Crystal record: La2ScAlSe6 (P4/mmm)

La2ScAlSe6 was built from La2LuAlO6 (P4/mmm; itself made from LaAlO3 by substitution) by replacing Lu by Sc, then replacing O by Se.

r2SCAN: meta-GGA DFT (VASP), gave the structure
HSE06: hybrid DFT (VASP), at the r2SCAN geometry
PBEsol: plane-wave DFT (VASP), relaxed for itself

Computing times, on virtual CPUs of a shared Intel Xeon server
Method | k-points | One run
r2SCAN (VASP) | 5×5×3 | 5.2 min on 1 CPU
PBEsol (VASP) | 5×5×3 | 3 min on 1 CPU
mBJ (VASP) | 5×5×3 | 5.3 min on 1 CPU
HSE06 (VASP) | 3×3×2 | 3.4 min on 6 CPUs
One run is the wall time to compute the 10-atom cell from scratch, at fixed geometry with those k-points, plus any analysis of its bands, orbitals and charges, which differs between methods.

A machine-learned potential finds that this structure, once disturbed, distorts and gains at least 269 meV per atom.

The crystal is tetragonal (P4/mmm). Its primitive cell in JSON:
{"lattice_angstrom": [[5.0393, 0.0, 0.0], [0.0, 5.0393, 0.0], [0.0, 0.0, 9.9251]], "species": ["Se", "Se", "Se", "Se", "Se", "Se", "Al", "La", "La", "Sc"], "fractional": [[0.5, 0.0, 0.0], [0.0, 0.5, 0.0], [0.0, 0.0, 0.2399], [0.5, 0.0, 0.5], [0.0, 0.5, 0.5], [0.0, 0.0, 0.7601], [0.0, 0.0, 0.0], [0.5, 0.5, 0.2435], [0.5, 0.5, 0.7565], [0.0, 0.0, 0.5]]}

At 0 K, the machine-learned potential SevenNet-l3i5+D3(BJ) finds it unstable, with imaginary vibration at the zone centre (down to 84i cm⁻¹).

Property | Method and value
Band gap (eV) | r2SCAN gives 0.80, HSE06 gives 0.96, PBEsol gives 0.41
Formation energy (eV/atom) | r2SCAN gives −1.572, PBEsol gives −1.332
Volume per atom (Å³) | r2SCAN gives 25.20, PBEsol gives 24.45
Harmonic-mean electron mass (m_e) | r2SCAN gives 0.382, PBEsol gives 0.355

In r2SCAN the gap is indirect; the valence edge is mainly Se p. r2SCAN in the program GPAW has no result, as it didn't converge within the allowed steps.